Relaxed structures: Ga4Al2P3As3

In Ga4Al2P3As3, a fraction x of the As atoms was replaced by Sb. Every composition used one cell of 12 atoms with 3 of these sites, and the atoms and the lattice relaxed.

Ga4Al2P3As3 (Cm), relaxed in LDA (CP2K):
{"group": "Cm", "cell": {"a": 14.48, "b": 3.893, "c": 9.299, "beta": 105.9}, "sites": [["Al", "2a", 0.2227, 0, 0.4437], ["Al", "2a", 0.3878, 0.5, 0.7723], ["As", "2a", 0.2634, 0.5, 0.9021], ["As", "2a", 0.4311, 0, 0.2385], ["As", "2a", 0.4875, 0, 0.8451], ["Ga", "2a", 0.0594, 0.5, 0.1144], ["Ga", "2a", 0.111, 0.5, 0.7138], ["Ga", "2a", 0.2741, 0, 0.0591], ["Ga", "2a", 0.4451, 0.5, 0.3966], ["P", "2a", 0.0987, 0, 0.5665], ["P", "2a", 0.1532, 0, 0.1835], ["P", "2a", 0.3181, 0.5, 0.5122]]}

Ga4Al2P3SbAs2 (Cm), relaxed in LDA (CP2K):
{"group": "Cm", "cell": {"a": 14.681, "b": 3.943, "c": 9.415, "beta": 105.92}, "sites": [["Al", "2a", 0.2215, 0, 0.4434], ["Al", "2a", 0.3877, 0.5, 0.7748], ["As", "2a", 0.2615, 0.5, 0.8984], ["As", "2a", 0.4881, 0, 0.8418], ["Ga", "2a", 0.0653, 0.5, 0.108], ["Ga", "2a", 0.1116, 0.5, 0.712], ["Ga", "2a", 0.2694, 0, 0.0506], ["Ga", "2a", 0.4447, 0.5, 0.4123], ["P", "2a", 0.0994, 0, 0.5688], ["P", "2a", 0.1553, 0, 0.1817], ["P", "2a", 0.3153, 0.5, 0.5173], ["Sb", "2a", 0.4323, 0, 0.2389]]}

Ga4Al2P3Sb2As (Cm), relaxed in LDA (CP2K):
{"group": "Cm", "cell": {"a": 14.88, "b": 3.995, "c": 9.53, "beta": 105.92}, "sites": [["Al", "2a", 0.2236, 0, 0.4414], ["Al", "2a", 0.3771, 0.5, 0.7686], ["As", "2a", 0.2586, 0.5, 0.9002], ["Ga", "2a", 0.0688, 0.5, 0.1217], ["Ga", "2a", 0.1153, 0.5, 0.7042], ["Ga", "2a", 0.269, 0, 0.0512], ["Ga", "2a", 0.4457, 0.5, 0.4137], ["P", "2a", 0.1019, 0, 0.5637], ["P", "2a", 0.1577, 0, 0.1857], ["P", "2a", 0.3145, 0.5, 0.5132], ["Sb", "2a", 0.4316, 0, 0.2417], ["Sb", "2a", 0.4882, 0, 0.8427]]}

Ga4Al2P3Sb3 (Cm), relaxed in LDA (CP2K):
{"group": "Cm", "cell": {"a": 15.056, "b": 4.049, "c": 9.674, "beta": 106.03}, "sites": [["Al", "2a", 0.2224, 0, 0.4427], ["Al", "2a", 0.3839, 0.5, 0.7595], ["Ga", "2a", 0.0661, 0.5, 0.121], ["Ga", "2a", 0.1124, 0.5, 0.6971], ["Ga", "2a", 0.268, 0, 0.0674], ["Ga", "2a", 0.4462, 0.5, 0.4117], ["P", "2a", 0.1004, 0, 0.5613], ["P", "2a", 0.1536, 0, 0.1901], ["P", "2a", 0.3144, 0.5, 0.5086], ["Sb", "2a", 0.2619, 0.5, 0.9032], ["Sb", "2a", 0.4318, 0, 0.245], ["Sb", "2a", 0.4908, 0, 0.8404]]}
